Relaxed structures: Sc2InN3

In strained Sc2InN3, one In atom in 4 was replaced by Mg, Zn or Hg. All runs used one cell of 24 atoms, in which the atoms and the lattice normal to the strained plane relaxed.

Mg substituting for In in Sc2InN3 (P-3m1), under +3% of biaxial strain in the (0001) plane ({111} on the underlying cubic axes), 1 in 4, relaxed in LDA:
{"group": "P-3m1", "cell": {"a": 6.574, "c": 7.505}, "sites": [["In", "3f", 0, 0.5, 0.5], ["Mg", "1b", 0, 0, 0.5], ["N", "1a", 0, 0, 0], ["N", "2d", "1/3", "2/3", 0.6763], ["N", "3e", 0, 0.5, 0], ["N", "6i", 0.1653, 0.3306, 0.3231], ["Sc", "2d", "1/3", "2/3", 0.1663], ["Sc", "6i", 0.1651, 0.3303, 0.831]]}

Zn substituting for In in Sc2InN3 (P-3m1), under +3% of biaxial strain in the (0001) plane ({111} on the underlying cubic axes), 1 in 4, spin-polarized, relaxed in LDA:
{"group": "P-3m1", "cell": {"a": 6.574, "c": 7.471}, "sites": [["In", "3f", 0, 0.5, 0.5], ["N", "1a", 0, 0, 0], ["N", "2d", "1/3", "2/3", 0.676], ["N", "3e", 0, 0.5, 0], ["N", "6i", 0.1661, 0.3321, 0.3237], ["Sc", "2d", "1/3", "2/3", 0.1637], ["Sc", "6i", 0.1644, 0.3287, 0.8291], ["Zn", "1b", 0, 0, 0.5]]}

Hg substituting for In in Sc2InN3 (P-3m1), under +3% of biaxial strain in the (0001) plane ({111} on the underlying cubic axes), 1 in 4, spin-polarized, relaxed in LDA:
{"group": "P-3m1", "cell": {"a": 6.574, "c": 7.576}, "sites": [["Hg", "1b", 0, 0, 0.5], ["In", "3f", 0, 0.5, 0.5], ["N", "1a", 0, 0, 0], ["N", "2d", "1/3", "2/3", 0.6747], ["N", "3e", 0, 0.5, 0], ["N", "6i", 0.1718, 0.3436, 0.3169], ["Sc", "2d", "1/3", "2/3", 0.1602], ["Sc", "6i", 0.1651, 0.3302, 0.8312]]}
